Relaxed structures: La2Hf2O7

In La2Hf2O7, every Hf atom was replaced by Ti or Zr. Each began in the structure of La2Hf2O7, and the atoms and the lattice relaxed within its symmetry.

La2Hf2O7 (Fd-3m), relaxed in r2SCAN (VASP):
{"group": "Fd-3m", "origin": 2, "cell": {"a": 10.744}, "sites": [["Hf", "16c", 0, 0, 0], ["La", "16d", 0, 0, 0.5], ["O", "8b", 0.125, 0.125, 0.625], ["O", "48f", 0.0794, 0.375, 0.375]]}

La2Hf2O7 (Fd-3m), relaxed in PBE (VASP):
{"group": "Fd-3m", "origin": 2, "cell": {"a": 10.804}, "sites": [["Hf", "16c", 0, 0, 0], ["La", "16d", 0, 0, 0.5], ["O", "8b", 0.125, 0.125, 0.625], ["O", "48f", 0.0799, 0.375, 0.375]]}

La2Ti2O7 (Fd-3m), held on the lattice of La2Hf2O7, relaxed in r2SCAN (VASP):
{"group": "Fd-3m", "origin": 2, "cell": {"a": 10.744}, "sites": [["La", "16d", 0, 0, 0.5], ["O", "8b", 0.125, 0.125, 0.625], ["O", "48f", 0.0709, 0.375, 0.375], ["Ti", "16c", 0, 0, 0]]}

La2Ti2O7 (Fd-3m), held on the lattice of La2Hf2O7, relaxed in PBE (VASP):
{"group": "Fd-3m", "origin": 2, "cell": {"a": 10.804}, "sites": [["La", "16d", 0, 0, 0.5], ["O", "8b", 0.125, 0.125, 0.625], ["O", "48f", 0.0712, 0.375, 0.375], ["Ti", "16c", 0, 0, 0]]}
